Relaxed structures: MgAg2Cu

The outermost plane of Ag on both faces of a (110) film of MgAg2Cu was replaced by Li, Cd or Au. The film has 20 atoms in its cell. They relaxed, at the in-plane lattice that an earlier step gave it.

A (110) film of MgAg2Cu, about 11 Å thick, relaxed in PBEsol:
20
Lattice="4.4484 0 0 0 6.2909 0 0 0 21.8987" pbc="T T F"
Mg 2.224 3.145 6.336
Ag 0 1.499 6.545
Ag 0 4.791 6.545
Cu 2.224 0 6.65
Ag 2.224 1.621 8.719
Cu 0 3.145 8.701
Ag 2.224 4.669 8.719
Mg 0 0 8.791
Cu 2.224 0 10.949
Ag 0 1.604 10.949
Mg 2.224 3.145 10.949
Ag 0 4.687 10.949
Mg 0 0 13.108
Ag 2.224 1.621 13.18
Cu 0 3.145 13.198
Ag 2.224 4.669 13.18
Cu 2.224 0 15.249
Ag 0 1.499 15.354
Ag 0 4.791 15.354
Mg 2.224 3.145 15.563

A (110) film of MgAg2Cu, about 11 Å thick, relaxed in r2SCAN:
20
Lattice="4.4484 0 0 0 6.2909 0 0 0 21.8987" pbc="T T F"
Mg 2.224 3.145 6.269
Ag 0 1.511 6.48
Ag 0 4.78 6.48
Cu 2.224 0 6.607
Mg 0 0 8.75
Ag 2.224 1.623 8.692
Cu 0 3.145 8.686
Ag 2.224 4.668 8.692
Cu 2.224 0 10.949
Ag 0 1.588 10.949
Mg 2.224 3.145 10.949
Ag 0 4.703 10.949
Mg 0 0 13.149
Ag 2.224 1.623 13.206
Cu 0 3.145 13.213
Ag 2.224 4.668 13.206
Cu 2.224 0 15.292
Ag 0 1.511 15.418
Ag 0 4.78 15.418
Mg 2.224 3.145 15.629

A (110) film of MgAg2Cu, about 11 Å thick, with Li for the outermost Ag, relaxed in PBEsol:
20
Lattice="4.4484 0 0 0 6.2909 0 0 0 22.2269" pbc="T T F"
Li 0 1.425 6.295
Li 0 4.866 6.295
Mg 2.224 3.145 6.786
Cu 2.224 0 6.922
Mg 0 0 8.802
Cu 0 3.145 8.801
Ag 2.224 1.591 8.962
Ag 2.224 4.7 8.962
Cu 2.224 0 11.113
Ag 0 1.557 11.113
Mg 2.224 3.145 11.113
Ag 0 4.734 11.113
Ag 2.224 1.591 13.265
Ag 2.224 4.7 13.265
Mg 0 0 13.425
Cu 0 3.145 13.426
Cu 2.224 0 15.305
Mg 2.224 3.145 15.44
Li 0 1.425 15.932
Li 0 4.866 15.932

A (110) film of MgAg2Cu, about 11 Å thick, with Li for the outermost Ag, relaxed in r2SCAN:
20
Lattice="4.4484 0 0 0 6.2909 0 0 0 22.2269" pbc="T T F"
Li 0 1.423 6.135
Li 0 4.868 6.135
Mg 2.224 3.145 6.764
Cu 2.224 0 6.872
Mg 0 0 8.716
Cu 0 3.145 8.757
Ag 2.224 1.584 8.951
Ag 2.224 4.707 8.951
Cu 2.224 0 11.113
Ag 0 1.542 11.113
Mg 2.224 3.145 11.113
Ag 0 4.749 11.113
Ag 2.224 1.584 13.276
Ag 2.224 4.707 13.276
Mg 0 0 13.511
Cu 0 3.145 13.47
Cu 2.224 0 15.355
Mg 2.224 3.145 15.463
Li 0 1.423 16.092
Li 0 4.868 16.092

A (110) film of MgAg2Cu, about 11 Å thick, with Cd for the outermost Ag, relaxed in PBEsol:
20
Lattice="4.4484 0 0 0 6.2909 0 0 0 22.2269" pbc="T T F"
Cd 0 1.461 6.408
Cd 0 4.83 6.408
Mg 2.224 3.145 6.622
Cu 2.224 0 6.829
Cu 0 3.145 8.82
Mg 0 0 8.905
Ag 2.224 1.616 8.918
Ag 2.224 4.675 8.918
Cu 2.224 0 11.113
Ag 0 1.582 11.113
Mg 2.224 3.145 11.113
Ag 0 4.709 11.113
Mg 0 0 13.322
Ag 2.224 1.616 13.308
Ag 2.224 4.675 13.308
Cu 0 3.145 13.407
Cu 2.224 0 15.398
Mg 2.224 3.145 15.605
Cd 0 1.461 15.819
Cd 0 4.83 15.819

A (110) film of MgAg2Cu, about 11 Å thick, with Cd for the outermost Ag, relaxed in r2SCAN:
20
Lattice="4.4484 0 0 0 6.2909 0 0 0 22.2269" pbc="T T F"
Cd 0 1.466 6.307
Cd 0 4.825 6.307
Mg 2.224 3.145 6.61
Cu 2.224 0 6.79
Mg 0 0 8.841
Cu 0 3.145 8.807
Ag 2.224 1.612 8.907
Ag 2.224 4.679 8.907
Cu 2.224 0 11.113
Ag 0 1.559 11.113
Mg 2.224 3.145 11.113
Ag 0 4.732 11.113
Ag 2.224 1.612 13.32
Ag 2.224 4.679 13.32
Mg 0 0 13.386
Cu 0 3.145 13.42
Cu 2.224 0 15.437
Mg 2.224 3.145 15.617
Cd 0 1.466 15.92
Cd 0 4.825 15.92

A (110) film of MgAg2Cu, about 11 Å thick, with Au for the outermost Ag, relaxed in PBEsol:
20
Lattice="4.4484 0 0 0 6.2909 0 0 0 22.2269" pbc="T T F"
Mg 2.224 3.145 6.491
Cu 2.224 0 6.777
Au 0 1.497 6.752
Au 0 4.794 6.752
Ag 2.224 1.616 8.895
Cu 0 3.145 8.851
Ag 2.224 4.675 8.895
Mg 0 0 8.955
Cu 2.224 0 11.113
Ag 0 1.606 11.113
Mg 2.224 3.145 11.113
Ag 0 4.685 11.113
Mg 0 0 13.272
Ag 2.224 1.616 13.332
Ag 2.224 4.675 13.332
Cu 0 3.145 13.376
Cu 2.224 0 15.45
Au 0 1.497 15.475
Au 0 4.794 15.475
Mg 2.224 3.145 15.736

A (110) film of MgAg2Cu, about 11 Å thick, with Au for the outermost Ag, relaxed in r2SCAN:
20
Lattice="4.4484 0 0 0 6.2909 0 0 0 22.2269" pbc="T T F"
Mg 2.224 3.145 6.425
Cu 2.224 0 6.734
Au 0 1.52 6.693
Au 0 4.771 6.693
Cu 0 3.145 8.845
Mg 0 0 8.896
Ag 2.224 1.617 8.875
Ag 2.224 4.674 8.875
Cu 2.224 0 11.113
Ag 0 1.581 11.113
Mg 2.224 3.145 11.113
Ag 0 4.71 11.113
Mg 0 0 13.331
Ag 2.224 1.617 13.352
Cu 0 3.145 13.382
Ag 2.224 4.674 13.352
Cu 2.224 0 15.493
Au 0 1.52 15.534
Au 0 4.771 15.534
Mg 2.224 3.145 15.802
